Crystal record: Sr2PtSeO6 (I4/m)

This crystal was modelled from Sr2PtTeO6 (I4/m; itself made from Sr2NiTeO6 by substitution) by replacing Te by Se.

How was it computed?
VASP relaxed the cell in PBE, with PBE PAW potentials (O, Se, Sr_sv, Pt), a 520 eV cutoff, Gaussian smearing of 0.02 eV. That geometry also served for the hybrid HSE06@PBE (GPAW) and MS2 (GPAW). A copy was also relaxed with the machine-learned potential MACE-MPA-0.

Computing times, on virtual CPUs of a shared server
Method | k-points | One run
PBE (VASP) | 6×6×6 | not given
MS2 (GPAW) | 6×6×6 | 28 min on 8 CPUs
HSE06@PBE (GPAW) | 3×3×3 | 6.7 min on 2 CPUs
MACE-MPA-0 | n/a | under 1 s on 1 CPU
One run is the wall time to compute the 10-atom cell from scratch, at fixed geometry with those k-points, plus any analysis of its bands, orbitals and charges, which differs between methods.

A machine-learned potential finds that this structure, once disturbed, distorts and gains at least 41 meV per atom. Spin-orbit coupling is left out of the properties listed below, though the crystal holds Pt.

Where are the atoms?
Tetragonal, I4/m (No. 87), with a = 5.612 Å, c = 8.231 Å
O 4e (0, 0, 0.254), 8h (0.200, 0.307, 0)
Sr 4d (0, 1/2, 1/4)
Se 2b (0, 0, 1/2)
Pt 2a (0, 0, 0)

What does the calculation predict?
Property | PBE | HSE06@PBE | MACE-MPA-0 | MS2
Band gap (eV) | 0.15 | 1.18 | n/a | 0.35
Formation energy (eV/atom) | −1.501 | n/a | −1.642 | n/a
Volume per atom (Å³) | 12.96 | n/a | 13.25 | n/a

The PBE gap is so narrow that the bands may be crossed or inverted.

What is known of its stability?
At 0 K, PBE finds a vibration that is very soft or unstable.